Orthorhombic GaAl3BAs5 from first principles

The starting structure is that of AlAs (F-43m), with 1/5 of the Al replaced by B and 1/5 of the Al replaced by Ga in one ordered arrangement.

We optimised the atoms and lattice with plane-wave PBEsol in VASP, keeping the symmetry. We then ran the hybrid HSE06 (VASP) on the result. For comparison we relaxed it with the machine-learned potential PET-MAD-S 1.6.

Computing times, on virtual CPUs of a shared Intel Xeon server
Method | k-points | One run
PBEsol (VASP) | 7×7×7 | 3.7 min on 1 CPU
r2SCAN (VASP) | 7×7×7 | 7.2 min on 1 CPU
HSE12s (VASP) | 4×4×4 | 5.6 min on 16 CPUs
HSE06 (VASP) | 4×4×4 | 7.1 min on 16 CPUs
PET-MAD-S 1.6 | n/a | under 1 s on 1 CPU
One run is the wall time to compute the 10-atom cell from scratch, at fixed geometry with those k-points, plus any analysis of its bands, orbitals and charges, which differs between methods. Semilocal runs correct the energies, forces and stresses of HSE06 (VASP) for a coarse k-mesh, and a single run's time leaves them out.

The HSE06 k-mesh is coarse, which can put its gap about 0.1 eV off.

Band gap (eV): PBEsol gives 0.69, HSE06 gives 1.47
Formation energy (eV/atom): PBEsol gives −0.201, PET-MAD-S 1.6 gives −0.350
Volume per atom (Å³): PBEsol gives 20.91, PET-MAD-S 1.6 gives 20.96
Bulk modulus (GPa): PBEsol gives 79, PET-MAD-S 1.6 gives 75

In PBEsol the gap is direct; the valence edge is mainly As p.

At 0 K, PBEsol finds no imaginary vibration at the zone centre.

Orthorhombic, Imm2 (No. 44), with a = 3.863 Å, b = 3.864 Å, c = 28.015 Å
B 2a (0, 0, 0.6001)
Al 2a (0, 0, 0.0072), 2a (0, 0, 0.1930), 2a (0, 0, 0.4022)
Ga 2a (0, 0, 0.7975)
As 2b (0, 1/2, 0.0604), 2b (1/2, 0, 0.1397), 2b (0, 1/2, 0.2454), 2b (1/2, 0, 0.3497), 2b (0, 1/2, 0.4547)